Relaxed structures from a DFT study of Ti on Ga's site in ZnInGaO4 (R3m); ordered model

They can include metastable forms, forms that only their symmetry keeps from distorting, and reference structures, such as a clean host or a free molecule. Many lattices were held, and may come from another functional.

A supercell with the defect (8 Ga, 9 In, 36 O, 1 Ti and 9 Zn atoms, charge +1), relaxed in r2SCAN:
63
Lattice="-4.9757 -8.6182 0 -9.9514 0 0 3.3171 -3.8303 -8.603" pbc="T T T"
Zn -6.626 -9.57 -8.601
Zn -0.001 -9.568 -8.599
Zn -3.312 -3.833 -8.598
Zn 3.313 -3.832 -8.597
O -8.292 -10.531 -8.048
O -4.958 -10.528 -8.025
O -1.676 -10.523 -8.029
O -3.314 -7.658 -8.046
O -6.621 -7.647 -8.025
O -0.014 -7.646 -8.03
O -4.976 -4.807 -8.029
O -1.654 -4.807 -8.03
O 1.654 -4.789 -8.042
Ga -11.593 -10.545 -6.071
Ga -8.292 -10.533 -6.075
Ga -4.995 -10.546 -6.065
O -9.949 -9.578 -6.091
O -6.638 -9.579 -6.093
O -3.319 -9.534 -6.076
Ga -9.934 -7.67 -6.068
Ga -6.655 -7.673 -6.065
Ti -3.317 -7.662 -6.071
O -8.295 -6.706 -6.082
O -4.94 -6.727 -6.076
O -1.697 -6.726 -6.078
Ga -8.297 -4.791 -6.076
Ga -4.977 -4.768 -6.071
Ga -1.657 -4.769 -6.068
O -6.637 -3.833 -6.089
O -3.317 -3.828 -6.091
O -0.003 -3.832 -6.082
O -6.618 -7.655 -4.123
O -3.315 -7.66 -4.112
O -9.975 -7.649 -4.124
O -8.297 -4.791 -4.127
O -4.974 -4.811 -4.132
O -1.66 -4.814 -4.124
O -6.653 -1.902 -4.132
O -3.315 -1.914 -4.122
O 0.013 -1.904 -4.123
In -9.952 -9.573 -3.058
In -8.296 -6.703 -3.056
In -9.952 -3.834 -3.056
In -6.636 -3.832 -3.075
In -3.314 -3.832 -3.058
In -13.269 -9.582 -3.008
In -6.634 -9.576 -3.04
In -11.601 -6.698 -2.987
In -4.981 -6.7 -3.008
O -11.606 -8.625 -1.971
O -8.295 -8.611 -1.988
O -4.973 -8.617 -1.97
O -9.937 -5.737 -1.97
O -6.64 -5.735 -1.994
O -3.321 -5.739 -1.972
O -8.287 -2.883 -1.994
O -4.981 -2.876 -2.011
O -1.653 -2.879 -1.988
Zn -4.956 -2.861 -0.06
Zn -8.291 -8.616 -0.014
Zn -6.638 -5.76 -0.046
Zn -8.308 -2.867 -0.046
Zn -1.657 -2.871 -0.014

A supercell with the defect (24 Ga, 25 In, 100 O, 1 Ti and 25 Zn atoms, charge +1), relaxed in r2SCAN:
175
Lattice="-8.2929 -4.7879 8.603 0 9.5758 8.603 -8.2929 4.7879 -8.603" pbc="T T T"
Ga -9.95 3.831 -6.083
Ga -6.635 3.831 -6.083
O -8.293 4.788 -6.087
Ga -8.293 6.702 -6.083
O -9.955 3.828 -4.127
O -6.63 3.828 -4.127
O -8.293 6.707 -4.127
In -9.954 1.914 -3.059
In -6.631 1.914 -3.059
In -11.612 4.786 -3.059
In -8.293 4.788 -3.078
In -4.973 4.786 -3.059
In -9.95 7.664 -3.059
In -6.635 7.664 -3.059
In -13.269 1.915 -3.042
In -3.316 1.915 -3.042
In -8.293 10.534 -3.042
O -11.604 2.876 -1.979
O -8.293 2.877 -2.001
O -4.982 2.876 -1.979
O -9.948 5.744 -2.001
O -6.638 5.744 -2.001
O -8.293 8.611 -1.979
Zn -8.293 2.854 -0.055
Zn -9.968 5.755 -0.055
Zn -6.617 5.755 -0.055
Zn -11.607 2.875 -0.011
Zn -4.978 2.875 -0.011
Zn -8.293 8.615 -0.011
O -13.262 1.919 0.555
O -9.933 1.928 0.576
O -6.652 1.928 0.576
O -3.324 1.919 0.555
O -11.59 4.798 0.576
O -8.293 4.788 0.559
O -4.995 4.798 0.576
O -9.95 7.639 0.576
O -6.636 7.639 0.576
O -8.293 10.526 0.555
Ga -11.614 -0.96 2.528
Ga -8.293 -0.96 2.531
Ga -4.971 -0.96 2.527
O -13.27 0 2.512
O -9.953 -0.002 2.516
O -6.632 -0.002 2.516
O -3.316 0 2.512
Ga -13.277 1.91 2.525
Ga -9.974 1.898 2.537
Ga -6.612 1.898 2.537
Ga -3.308 1.91 2.525
O -14.928 2.872 2.512
O -11.614 2.87 2.517
O -8.293 2.915 2.529
O -4.971 2.87 2.517
O -1.657 2.872 2.512
Ga -14.931 4.786 2.528
Ga -11.636 4.777 2.537
Ti -8.293 4.788 2.536
Ga -4.949 4.777 2.537
Ga -1.654 4.786 2.528
O -13.272 5.745 2.517
O -9.915 5.724 2.53
O -6.67 5.724 2.53
O -3.314 5.745 2.517
Ga -13.271 7.662 2.531
Ga -9.955 7.689 2.537
Ga -6.63 7.689 2.537
Ga -3.314 7.662 2.531
O -11.611 8.621 2.516
O -8.293 8.624 2.517
O -4.974 8.621 2.516
Ga -11.61 10.538 2.527
Ga -8.293 10.543 2.525
Ga -4.975 10.538 2.528
O -9.951 11.492 2.512
O -6.634 11.492 2.512
O -11.608 -0.959 4.482
O -8.293 -0.956 4.482
O -4.977 -0.959 4.482
O -13.264 1.918 4.48
O -9.933 1.926 4.48
O -6.652 1.926 4.48
O -3.321 1.918 4.48
O -14.927 4.79 4.482
O -11.592 4.798 4.481
O -8.293 4.788 4.492
O -4.994 4.798 4.481
O -1.658 4.79 4.482
O -9.951 7.639 4.48
O -6.634 7.639 4.48
O -13.267 7.66 4.482
O -3.318 7.66 4.482
O -11.612 10.533 4.482
O -8.293 10.529 4.48
O -4.974 10.533 4.482
In -8.293 -2.875 5.556
In -9.951 -0.005 5.558
In -6.634 -0.005 5.558
In -11.611 2.872 5.556
In -8.293 2.86 5.607
In -4.974 2.872 5.556
In -13.273 5.748 5.558
In -3.312 5.748 5.558
In -9.962 5.752 5.607
In -6.623 5.752 5.607
In -14.929 8.619 5.556
In -11.615 8.621 5.558
In -8.293 8.62 5.556
In -4.971 8.621 5.558
In -1.657 8.619 5.556
O -9.952 -1.916 6.619
O -6.634 -1.916 6.619
O -8.293 0.946 6.629
O -11.61 0.958 6.617
O -4.975 0.958 6.617
O -13.268 3.83 6.617
O -9.954 3.829 6.628
O -6.631 3.829 6.628
O -3.317 3.83 6.617
O -14.928 6.704 6.619
O -11.619 6.709 6.629
O -8.293 6.706 6.628
O -4.966 6.709 6.629
O -1.657 6.704 6.619
O -13.269 9.577 6.619
O -9.951 9.576 6.617
O -6.635 9.576 6.617
O -3.316 9.577 6.619
Zn -9.951 -1.917 8.591
Zn -6.634 -1.917 8.591
Zn -8.293 0.95 8.605
Zn -11.61 0.957 8.591
Zn -4.976 0.957 8.591
Zn -13.269 3.831 8.591
Zn -9.955 3.828 8.611
Zn -6.63 3.828 8.611
Zn -3.316 3.831 8.591
Zn -14.929 6.704 8.591
Zn -11.616 6.707 8.605
Zn -8.293 6.708 8.611
Zn -4.969 6.707 8.605
Zn -1.656 6.704 8.591
Zn -13.27 9.577 8.591
Zn -9.952 9.576 8.591
Zn -6.633 9.576 8.591
Zn -3.315 9.577 8.591
O -8.293 -2.873 9.156
O -9.959 -0.002 9.159
O -6.627 -0.002 9.159
O -11.618 2.868 9.162
O -8.293 2.869 9.156
O -4.967 2.868 9.162
O -13.274 5.741 9.159
O -9.954 5.747 9.156
O -6.631 5.747 9.156
O -3.311 5.74 9.159
O -14.928 8.619 9.156
O -11.608 8.626 9.159
O -8.293 8.628 9.162
O -4.977 8.626 9.159
O -1.658 8.619 9.156
O -8.293 0.956 11.109
Ga -8.293 2.872 11.132
O -9.951 3.83 11.108
O -6.634 3.83 11.108
Ga -9.952 5.746 11.132
Ga -6.633 5.746 11.132
O -11.611 6.704 11.109
O -8.293 6.703 11.108
O -4.974 6.704 11.109
O -8.293 2.871 13.083
O -9.953 5.746 13.083
O -6.633 5.746 13.083
O -8.293 4.788 15.219
Zn -8.293 4.788 17.19

A supercell with the defect (8 Ga, 9 In, 36 O, 1 Ti and 9 Zn atoms, charge +1), relaxed in HSE06:
63
Lattice="-4.9688 -8.6062 0 -9.9376 0 0 3.3125 -3.825 -8.6122" pbc="T T T"
O -8.28 -10.517 -8.049
O -4.952 -10.513 -8.025
O -1.671 -10.508 -8.028
O -6.612 -7.637 -8.025
O -3.309 -7.647 -8.042
O -0.013 -7.636 -8.031
O -4.968 -4.798 -8.028
O -1.652 -4.798 -8.03
O 1.653 -4.782 -8.043
Ga -11.574 -10.53 -6.074
Ga -8.28 -10.519 -6.078
Ga -4.991 -10.532 -6.068
O -9.933 -9.565 -6.089
O -6.63 -9.566 -6.09
O -3.315 -9.513 -6.078
Ga -9.919 -7.661 -6.072
Ga -6.647 -7.663 -6.068
Ti -3.312 -7.651 -6.073
O -8.283 -6.697 -6.082
O -4.926 -6.721 -6.078
O -1.7 -6.72 -6.08
Ga -8.284 -4.783 -6.079
Ga -4.969 -4.759 -6.073
Ga -1.656 -4.76 -6.072
O -6.627 -3.827 -6.087
O -3.312 -3.821 -6.089
O -0.003 -3.826 -6.082
O -9.959 -7.639 -4.128
O -6.608 -7.644 -4.127
O -3.31 -7.649 -4.121
O -8.284 -4.783 -4.128
O -4.967 -4.803 -4.136
O -1.657 -4.806 -4.128
O -6.643 -1.9 -4.136
O -3.31 -1.912 -4.123
O 0.014 -1.902 -4.127
In -9.936 -9.559 -3.067
In -6.624 -9.562 -3.051
In -8.283 -6.692 -3.065
In -9.937 -3.828 -3.065
In -6.626 -3.826 -3.082
In -3.308 -3.826 -3.067
In -13.249 -9.569 -3.02
In -11.583 -6.688 -3.002
In -4.974 -6.69 -3.02
O -11.59 -8.611 -1.989
O -8.282 -8.598 -2.002
O -4.963 -8.603 -1.987
O -9.923 -5.73 -1.986
O -6.628 -5.728 -2.006
O -3.315 -5.732 -1.989
O -8.274 -2.877 -2.006
O -4.973 -2.872 -2.023
O -1.65 -2.874 -2.003
Zn -4.95 -2.857 -0.063
Zn -8.279 -8.604 -0.019
Zn -6.628 -5.753 -0.049
Zn -9.93 -5.732 -0.005
Zn -3.312 -5.73 -0.004
Zn -8.297 -2.862 -0.049
Zn -1.654 -2.866 -0.02
Zn -6.62 -0.002 -0.004
Zn -0.003 -0.001 -0.002

A supercell with the defect (8 Ga, 9 In, 36 O, 1 Ti and 9 Zn atoms, charge +1), relaxed in PBEsol:
63
Lattice="-4.9748 -8.6167 0 -9.9497 0 0 3.3166 -3.8296 -8.5971" pbc="T T T"
Zn -6.623 -9.567 -8.596
Zn -0.001 -9.565 -8.593
Zn -3.31 -3.833 -8.592
Zn 3.313 -3.83 -8.591
O -8.289 -10.529 -8.047
O -4.955 -10.525 -8.022
O -1.676 -10.52 -8.026
O -3.313 -7.656 -8.046
O -6.618 -7.643 -8.023
O -0.016 -7.642 -8.028
O -4.975 -4.807 -8.026
O -1.652 -4.808 -8.028
O 1.654 -4.788 -8.04
Ga -11.59 -10.542 -6.067
Ga -8.29 -10.531 -6.073
Ga -4.994 -10.544 -6.061
O -9.946 -9.576 -6.09
O -6.637 -9.578 -6.092
O -3.319 -9.527 -6.07
Ga -9.933 -7.668 -6.065
Ga -6.653 -7.671 -6.062
Ti -3.317 -7.661 -6.064
O -8.293 -6.706 -6.08
O -4.934 -6.729 -6.071
O -1.701 -6.727 -6.073
Ga -8.294 -4.79 -6.074
Ga -4.975 -4.768 -6.067
Ga -1.657 -4.769 -6.065
O -6.634 -3.832 -6.087
O -3.315 -3.827 -6.09
O -0.003 -3.831 -6.08
O -6.615 -7.654 -4.119
O -3.314 -7.658 -4.106
O -9.974 -7.647 -4.12
O -8.296 -4.79 -4.123
O -4.972 -4.812 -4.129
O -1.659 -4.815 -4.12
O -6.652 -1.9 -4.129
O -3.313 -1.913 -4.119
O 0.014 -1.903 -4.119
In -9.949 -9.57 -3.057
In -8.294 -6.701 -3.054
In -9.95 -3.832 -3.054
In -6.634 -3.831 -3.074
In -3.312 -3.831 -3.057
In -13.266 -9.579 -3.006
In -6.632 -9.574 -3.037
In -11.599 -6.697 -2.983
In -4.979 -6.7 -3.006
O -11.602 -8.624 -1.969
O -8.293 -8.609 -1.987
O -4.972 -8.615 -1.968
O -9.934 -5.736 -1.968
O -6.637 -5.734 -1.994
O -3.32 -5.736 -1.969
O -8.284 -2.882 -1.994
O -4.98 -2.875 -2.012
O -1.652 -2.878 -1.987
Zn -4.96 -2.863 -0.062
Zn -8.29 -8.614 -0.014
Zn -6.636 -5.754 -0.048
Zn -8.302 -2.868 -0.047
Zn -1.656 -2.87 -0.015
